Crystal record: MnIrO3 (R-3)

MnIrO3 was derived from NiPtO3 (R-3) by replacing Ni by Mn, then replacing Pt by Ir.

Method
The geometry is from r2SCAN (our DFT code, 500 eV cutoff) under symmetry constraints. Values from PBEsol (our DFT code) and the machine-learned potential MACE-MPA-0 follow a separate relaxation.

Computing times, on virtual CPUs of a shared AMD EPYC server
Method | k-points | One run
r2SCAN (our DFT code) | 7×7×7 | 2.1 min on 1 CPU
PBEsol (our DFT code) | 7×7×7 | 58 s on 1 CPU
SCAN (VASP) | 7×7×7 | not given
mBEEF (VASP) | 7×7×7 | not given
HSE06 (VASP) | 4×4×4 | not given
MACE-MPA-0 | n/a | under 1 s on 1 CPU
PBEsol+DMFT (w2dynamics) | 8×8×8 | not given
One run is the wall time to compute the 10-atom cell from scratch, at fixed geometry with those k-points, plus any analysis of its bands, orbitals and charges, which differs between methods. DMFT's k-points and times are for primitive cells, which can have fewer atoms, and one run covers its bands and all the iterations of its loop.

The formation energy's elemental references include antiferromagnetic fcc Mn. The density of states is a broadened average over interpolated bands, and can be 20% or more from the value at the Fermi level itself. Bulk MnIrO3 was computed with one antiparallel order, which can lower its symmetry. At its relaxed geometry under PBEsol, the parallel order ends about 105 meV per magnetic atom lower, so the moment, gap and stability given are not the ground state's.

Properties
Formation energy (eV/atom): r2SCAN gives −1.263, PBEsol gives −0.989
Volume per atom (Å³): r2SCAN gives 10.80, PBEsol gives 10.49, MACE-MPA-0 gives 11.76
Bulk modulus (GPa): MACE-MPA-0 gives 139
Density of states at E_F (states/eV per atom): r2SCAN gives 0.78, PBEsol gives 0.83

It has no band gap in r2SCAN, and the states at the Fermi level are mainly Ir d, O p and Mn d. The hybrid HSE06 in our DFT code has no result, as its electronic state failed the program's own checks. Dynamical mean-field theory (PBEsol+DMFT in w2dynamics; U = 6.8 eV and J = 0.76 eV on Mn d; a static U of 8 eV on O p) describes the paramagnet at 600 K. Such results depend on U and J, and some true Mott insulators stay metals. The paramagnet is a metal whose carriers scatter off the localised d electrons of Mn, so no mass enhancement is given. It has unscreened d moments of up to 4.6 μB.

Stability
At 0 K, r2SCAN finds no imaginary vibration at the zone centre, though PBEsol finds it unstable against strain.

Structure
The crystal is trigonal (R-3). Its primitive cell in extended XYZ format, in Å:
10
Lattice="2.6047 1.5038 4.5939 -2.6047 1.5038 4.5939 0 -3.0076 4.5939" pbc="T T T"
O -1.014 -1.471 5.722
O 1.014 1.471 8.06
O -0.767 1.614 5.722
O 0.767 -1.614 8.06
O 1.781 -0.143 5.722
O -1.781 0.143 8.06
Mn 0 0 11.843
Mn 0 0 1.938
Ir 0 0 9.044
Ir 0 0 4.738